CoAgCuAl5 (P3m1)

CoAgCuAl5 was derived from IrAgCuAl5 (P3m1; itself made from IrAl3 by substitution) by replacing Ir by Co.

The geometry is from r2SCAN (VASP, 500 eV cutoff) under symmetry constraints. Single-point runs followed with the hybrid HSE06 (VASP) and the hybrid M06-SX (VASP). Values from the machine-learned potential MACE-MPA-0 follow a separate relaxation.

Computing times, on virtual CPUs of a shared Intel Xeon server
Method | k-points | One run
r2SCAN (VASP) | 9×9×4 | not given
r2SCAN (GPAW) | 9×9×4 | 1.9 min on 8 CPUs
OFR2 (VASP) | 9×9×4 | not given
HSE06 (VASP) | 8×8×4 | not given
M06-SX (VASP) | 8×8×4 | not given
MACE-MPA-0 | n/a | under 1 s on 1 CPU
PBEsol+DMFT (w2dynamics) | 12×12×6 | not given
One run is the wall time to compute the 8-atom cell from scratch, at fixed geometry with those k-points, plus any analysis of its bands, orbitals and charges, which differs between methods. HSE06 (VASP) takes its exact exchange from every second k-point along each axis. M06-SX (VASP) takes its exact exchange from every second k-point along each axis. DMFT's k-points and times are for primitive cells, which can have fewer atoms, and one run covers its bands and all the iterations of its loop.

A machine-learned potential finds that this structure, once disturbed, distorts and gains at least 16 meV per atom. The properties listed below are for a state with no moment on Co. HSE06 tends to make a metal's bands too wide and its moments too large, so a GGA is often nearer to measurement. M06-SX tends to make a metal's bands too wide and its moments too large, so a GGA is often nearer to measurement. M06-SX is a screened hybrid meta-GGA of the Minnesota family, meant for both molecules and solids. The density of states is a broadened average over interpolated bands, and can be 20% or more from the value at the Fermi level itself.

The crystal is trigonal (P3m1). Its primitive cell in extended XYZ format, in Å:
8
Lattice="4.1844 0 0 -2.0922 3.6238 0 0 0 7.8016" pbc="T T T"
Al 0 0 1.502
Al 0 0 6.153
Al 0 2.416 4.821
Al 2.092 1.208 0.245
Al 2.092 1.208 3.367
Cu 0 2.416 7.248
Ag 0 2.416 2.168
Co 2.092 1.208 5.703

At 0 K, MACE-MPA-0 finds almost no stiffness against one strain.

Formation energy (eV/atom): r2SCAN gives −0.149, MACE-MPA-0 gives −0.171
Volume per atom (Å³): r2SCAN gives 14.79, MACE-MPA-0 gives 15.09
Density of states at E_F (states/eV per atom): r2SCAN gives 0.30, HSE06 gives 0.22, M06-SX gives 0.20

It has no band gap in r2SCAN. It has none in HSE06 or M06-SX either. RPA@r2SCAN in the program VASP has no result, as it didn't converge within the allowed steps. Dynamical mean-field theory (PBEsol+DMFT in w2dynamics; U = 7.3 eV and J = 0.88 eV on Co d) describes the paramagnet at 600 K. Such results depend on U and J. The paramagnet is a Fermi liquid. It has a mass enhancement of 1.1 and no large unscreened d moment.